Relaxed structures: Nb2TiSiC4

One point defect at a time was put into Nb2TiSiC4: C vacancy (next to 4 Nb); Nb vacancy (site 1 of 2). The perfect cell has 32 atoms. Its lattice was held, and the atoms relaxed.

Nb2TiSiC4 (P3m1), relaxed in PBEsol (VASP):
{"group": "P3m1", "cell": {"a": 3.345, "c": 10.464}, "sites": [["C", "1a", 0, 0, 0.763], ["C", "1b", "1/3", "2/3", 0.5001], ["C", "1b", "1/3", "2/3", 0.9833], ["C", "1c", "2/3", "1/3", 0.2386], ["Nb", "1b", "1/3", "2/3", 0.699], ["Nb", "1c", "2/3", "1/3", 0.4349], ["Si", "1a", 0, 0, 0.944], ["Ti", "1b", "1/3", "2/3", 0.189]]}

A neutral C vacancy (next to 4 Nb) in Nb2TiSiC4 (P3m1), 32-atom cell, relaxed in r2SCAN (VASP):
{"group": "P3m1", "cell": {"a": 6.678, "c": 10.716}, "sites": [["C", "1a", 0, 0, 0.0127], ["C", "1b", "1/3", "2/3", 0.235], ["C", "1c", "2/3", "1/3", 0.7575], ["C", "3d", 0.0001, 0.5, 0.0105], ["C", "3d", 0.0101, 0.505, 0.5104], ["C", "3d", 0.1663, 0.3327, 0.7537], ["C", "3d", 0.3333, 0.1667, 0.2369], ["Nb", "1a", 0, 0, 0.312], ["Nb", "1c", "2/3", "1/3", 0.568], ["Nb", "3d", 0.0018, 0.5009, 0.3108], ["Nb", "3d", 0.1494, 0.2989, 0.5581], ["Si", "1b", "1/3", "2/3", 0.0573], ["Si", "3d", 0.3337, 0.1669, 0.0583], ["Ti", "1a", 0, 0, 0.8107], ["Ti", "3d", 0.004, 0.502, 0.808]]}

A neutral C vacancy (next to 4 Nb) in Nb2TiSiC4 (P3m1), 32-atom cell, relaxed in PBEsol (VASP):
{"group": "P3m1", "cell": {"a": 6.691, "c": 10.464}, "sites": [["C", "1a", 0, 0, 0.0159], ["C", "1b", "1/3", "2/3", 0.237], ["C", "1c", "2/3", "1/3", 0.7568], ["C", "3d", 0.0139, 0.5069, 0.5156], ["C", "3d", 0.1651, 0.3301, 0.7551], ["C", "3d", 0.3342, 0.1671, 0.2389], ["C", "3d", 0.5001, 0.0001, 0.01], ["Nb", "1a", 0, 0, 0.3105], ["Nb", "1c", "2/3", "1/3", 0.5646], ["Nb", "3d", 0.0016, 0.5008, 0.3111], ["Nb", "3d", 0.1483, 0.2966, 0.5581], ["Si", "1b", "1/3", "2/3", 0.0546], ["Si", "3d", 0.3351, 0.1675, 0.0562], ["Ti", "1a", 0, 0, 0.8118], ["Ti", "3d", 0.0036, 0.5018, 0.8024]]}

A neutral Nb vacancy (site 1 of 2) in Nb2TiSiC4 (P3m1), 32-atom cell, relaxed in r2SCAN (VASP):
{"group": "P3m1", "cell": {"a": 6.678, "c": 10.716}, "sites": [["C", "1a", 0, 0, 0.2372], ["C", "1b", "1/3", "2/3", 0.7802], ["C", "1c", "2/3", "1/3", 0.0137], ["C", "1c", "2/3", "1/3", 0.4992], ["C", "3d", 0.1637, 0.3273, 0.4957], ["C", "3d", 0.1657, 0.3313, 0.0141], ["C", "3d", 0.3355, 0.1677, 0.754], ["C", "3d", 0.5005, 0.0011, 0.2355], ["Nb", "1c", "2/3", "1/3", 0.3029], ["Nb", "3d", 0.1675, 0.3349, 0.3088], ["Nb", "3d", 0.3284, 0.1642, 0.5608], ["Si", "1a", 0, 0, 0.0604], ["Si", "3d", 0.0015, 0.5008, 0.0583], ["Ti", "1c", "2/3", "1/3", 0.8102], ["Ti", "3d", 0.169, 0.338, 0.8135]]}

A neutral Nb vacancy (site 1 of 2) in Nb2TiSiC4 (P3m1), 32-atom cell, relaxed in PBEsol (VASP):
{"group": "P3m1", "cell": {"a": 6.691, "c": 10.464}, "sites": [["C", "1a", 0, 0, 0.7774], ["C", "1b", "1/3", "2/3", 0.0162], ["C", "1b", "1/3", "2/3", 0.5008], ["C", "1c", "2/3", "1/3", 0.2401], ["C", "3d", 0.0037, 0.5018, 0.7547], ["C", "3d", 0.1661, 0.3322, 0.2379], ["C", "3d", 0.33, 0.165, 0.5031], ["C", "3d", 0.3355, 0.1677, 0.0132], ["Nb", "1b", "1/3", "2/3", 0.3004], ["Nb", "3d", 0.3316, 0.1658, 0.3103], ["Nb", "3d", 0.5023, 0.0047, 0.5589], ["Si", "1c", "2/3", "1/3", 0.0583], ["Si", "3d", 0.1654, 0.3307, 0.056], ["Ti", "1b", "1/3", "2/3", 0.8082], ["Ti", "3d", 0.3278, 0.1639, 0.8075]]}
